Relaxed structures: Li2CdZnP2

In strained Li2CdZnP2, one Zn atom in 4 was replaced by Al or Pd. All runs used one cell of 24 atoms, in which the atoms and the lattice normal to the strained plane relaxed.

Li2CdZnP2 (R3m), under +2% of biaxial strain in the (0001) plane ({111} on the underlying cubic axes), relaxed in PBEsol (VASP):
{"group": "R3m", "cell": {"a": 4.227, "c": 20.167}, "sites": [["Cd", "3a", 0, 0, 0.6257], ["Li", "3a", 0, 0, 0.3747], ["Li", "3a", 0, 0, 0.873], ["P", "3a", 0, 0, 0.0049], ["P", "3a", 0, 0, 0.4965], ["Zn", "3a", 0, 0, 0.1252]]}

Li2CdZnP2 (R3m), under +2% of biaxial strain in the (0001) plane ({111} on the underlying cubic axes), relaxed in LDA (Quantum ESPRESSO):
{"group": "R3m", "cell": {"a": 4.227, "c": 19.785}, "sites": [["Cd", "3a", 0, 0, 0.6264], ["Li", "3a", 0, 0, 0.3739], ["Li", "3a", 0, 0, 0.8727], ["P", "3a", 0, 0, 0.0049], ["P", "3a", 0, 0, 0.4964], ["Zn", "3a", 0, 0, 0.1257]]}

Li2CdZnP2 (R3m), under +2% of biaxial strain in the (0001) plane ({111} on the underlying cubic axes), relaxed in AM05 (SIESTA):
{"group": "R3m", "cell": {"a": 4.227, "c": 20.229}, "sites": [["Cd", "3a", 0, 0, 0.6254], ["Li", "3a", 0, 0, 0.3744], ["Li", "3a", 0, 0, 0.8734], ["P", "3a", 0, 0, 0.0049], ["P", "3a", 0, 0, 0.4963], ["Zn", "3a", 0, 0, 0.1255]]}

Al substituting for Zn in Li2CdZnP2 (R3m), under +2% of biaxial strain in the (0001) plane ({111} on the underlying cubic axes), 1 in 4, relaxed in PBEsol (VASP):
{"group": "R3m", "cell": {"a": 8.454, "c": 20.179}, "sites": [["Al", "3a", 0, 0, 0.6265], ["Cd", "3a", 0, 0, 0.1256], ["Cd", "9b", 0.1678, 0.3355, 0.4591], ["Li", "3a", 0, 0, 0.3704], ["Li", "3a", 0, 0, 0.8747], ["Li", "9b", 0.0058, 0.5029, 0.8737], ["Li", "9b", 0.1705, 0.3409, 0.708], ["P", "3a", 0, 0, 0.5059], ["P", "3a", 0, 0, 0.9958], ["P", "9b", 0.0004, 0.5002, 0.5051], ["P", "9b", 0.1705, 0.3409, 0.3289], ["Zn", "9b", 0.0037, 0.5019, 0.6255]]}

Al substituting for Zn in Li2CdZnP2 (R3m), under +2% of biaxial strain in the (0001) plane ({111} on the underlying cubic axes), 1 in 4, relaxed in LDA (Quantum ESPRESSO):
{"group": "R3m", "cell": {"a": 8.454, "c": 19.772}, "sites": [["Al", "3a", 0, 0, 0.6272], ["Cd", "3a", 0, 0, 0.1263], ["Cd", "9b", 0.168, 0.336, 0.46], ["Li", "3a", 0, 0, 0.3701], ["Li", "3a", 0, 0, 0.8739], ["Li", "9b", 0.006, 0.503, 0.8729], ["Li", "9b", 0.1709, 0.3417, 0.7077], ["P", "3a", 0, 0, 0.5051], ["P", "3a", 0, 0, 0.9957], ["P", "9b", 0.0003, 0.5002, 0.505], ["P", "9b", 0.1703, 0.3406, 0.329], ["Zn", "9b", 0.0034, 0.5017, 0.6261]]}

Al substituting for Zn in Li2CdZnP2 (R3m), under +2% of biaxial strain in the (0001) plane ({111} on the underlying cubic axes), 1 in 4, relaxed in AM05 (SIESTA):
{"group": "R3m", "cell": {"a": 8.454, "c": 20.242}, "sites": [["Al", "3a", 0, 0, 0.6265], ["Cd", "3a", 0, 0, 0.1254], ["Cd", "9b", 0.1677, 0.3354, 0.4588], ["Li", "3a", 0, 0, 0.371], ["Li", "3a", 0, 0, 0.8746], ["Li", "9b", 0.0064, 0.5032, 0.8731], ["Li", "9b", 0.1709, 0.3417, 0.7085], ["P", "3a", 0, 0, 0.5056], ["P", "3a", 0, 0, 0.9956], ["P", "9b", 0.0008, 0.5004, 0.5052], ["P", "9b", 0.1696, 0.3392, 0.3288], ["Zn", "9b", 0.0024, 0.5012, 0.626]]}

Pd substituting for Zn in Li2CdZnP2 (R3m), under +2% of biaxial strain in the (0001) plane ({111} on the underlying cubic axes), 1 in 4, relaxed in PBEsol (VASP):
{"group": "R3m", "cell": {"a": 8.454, "c": 20.065}, "sites": [["Cd", "3a", 0, 0, 0.1253], ["Cd", "9b", 0.003, 0.5015, 0.1254], ["Li", "3a", 0, 0, 0.3715], ["Li", "3a", 0, 0, 0.8744], ["Li", "9b", 0.0045, 0.5023, 0.3712], ["Li", "9b", 0.1676, 0.3352, 0.2085], ["P", "3a", 0, 0, 0.5084], ["P", "3a", 0, 0, 0.9963], ["P", "9b", 0.0001, 0.5001, 0.5048], ["P", "9b", 0.1686, 0.3371, 0.3294], ["Pd", "3a", 0, 0, 0.6278], ["Zn", "9b", 0.1684, 0.3368, 0.9595]]}

Pd substituting for Zn in Li2CdZnP2 (R3m), under +2% of biaxial strain in the (0001) plane ({111} on the underlying cubic axes), 1 in 4, relaxed in LDA (Quantum ESPRESSO):
{"group": "R3m", "cell": {"a": 8.454, "c": 19.685}, "sites": [["Cd", "3a", 0, 0, 0.1261], ["Cd", "9b", 0.0026, 0.5013, 0.1262], ["Li", "3a", 0, 0, 0.3713], ["Li", "3a", 0, 0, 0.8736], ["Li", "9b", 0.0049, 0.5024, 0.3706], ["Li", "9b", 0.1676, 0.3352, 0.2076], ["P", "3a", 0, 0, 0.5082], ["P", "3a", 0, 0, 0.9962], ["P", "9b", 0, 0.5, 0.5048], ["P", "9b", 0.1685, 0.337, 0.3294], ["Pd", "3a", 0, 0, 0.6286], ["Zn", "9b", 0.1686, 0.3373, 0.96]]}

Pd substituting for Zn in Li2CdZnP2 (R3m), under +2% of biaxial strain in the (0001) plane ({111} on the underlying cubic axes), 1 in 4, relaxed in AM05 (SIESTA):
{"group": "R3m", "cell": {"a": 8.454, "c": 20.102}, "sites": [["Cd", "3a", 0, 0, 0.125], ["Cd", "9b", 0.0027, 0.5013, 0.1252], ["Li", "3a", 0, 0, 0.3724], ["Li", "3a", 0, 0, 0.874], ["Li", "9b", 0.0043, 0.5022, 0.3714], ["Li", "9b", 0.1674, 0.3348, 0.2082], ["P", "3a", 0, 0, 0.5081], ["P", "3a", 0, 0, 0.9961], ["P", "9b", 0.0001, 0.5, 0.5048], ["P", "9b", 0.1677, 0.3354, 0.3294], ["Pd", "3a", 0, 0, 0.6279], ["Zn", "9b", 0.1685, 0.3369, 0.9599]]}
